Computed properties of CaCuZnAl (R3m)

The starting structure is a calculated one from the Alexandria database (agm005212160).

Method
The geometry is from r2SCAN (our DFT code, 500 eV cutoff) under symmetry constraints. Values from the hybrid HSE06 (our DFT code) follow a separate relaxation.

Computing times, on virtual CPUs of a shared AMD EPYC server
Method | k-points | One run
r2SCAN (our DFT code) | 11×11×11 | 42 s on 1 CPU
MS2 (GPAW) | 11×11×11 | not given
HSE06 (our DFT code) | 9×9×9 | 48 s on 6 CPUs
One run is the wall time to compute the 4-atom cell from scratch, at fixed geometry with those k-points, plus any analysis of its bands, orbitals and charges, which differs between methods.

The plasma energy is the unscreened one, from the bands' slopes on the Fermi surface, which was sampled on a fine grid of its own, and not on the k-mesh. It is not the plasmon's energy, which is shifted by transitions between bands. Among metals that have been measured, Drude fits to optical data mostly come within 10% of such values for simple and noble metals. They are up to about 40% lower for transition metals and their compounds, and lower still for strongly correlated ones. The mean over directions is a root mean square, and can be far from the value in any one direction: here the values in the basal plane and along c differ by a factor of up to 1.7. The resistivity is only the part that phonons cause in a perfect, ordered crystal, by the Boltzmann equation with harmonic phonons and no thermal expansion. In tests, half of 74 compounds measured 1.1 to 2 times r2SCAN's value, or 1.2 to 2.1 times PBEsol's, in part from their defects. A quarter measured more, carbides often several times as much, and a few about a third less than was computed. The mean over directions is the inverse of the mean conductivity, and is near a polycrystal's value. HSE06 tends to make a metal's bands too wide and its moments too large, so a GGA is often nearer to measurement.

Structure
The crystal is trigonal (R3m). Its primitive cell in extended XYZ format, in Å:
4
Lattice="-2.1298 3.689 0 2.1298 3.689 0 -2.1298 -1.2297 -5.1021" pbc="T T T"
Al -2.13 1.23 -2.792
Ca -2.13 3.689 -0.007
Cu -2.13 3.689 -2.92
Zn 0 2.459 -2.079

Properties
Formation energy (eV/atom): r2SCAN gives −0.281, HSE06 gives −0.244
Volume per atom (Å³): r2SCAN gives 20.04, HSE06 gives 20.62
Resistivity from phonons at 300 K (mean over directions), in μΩ cm: r2SCAN gives 12.4
Drude plasma energy (mean over directions), in eV: r2SCAN gives 5.64

It has no band gap in r2SCAN. It has none in HSE06 either.

Stability
At 0 K, r2SCAN finds no imaginary vibration in a supercell of 256 atoms.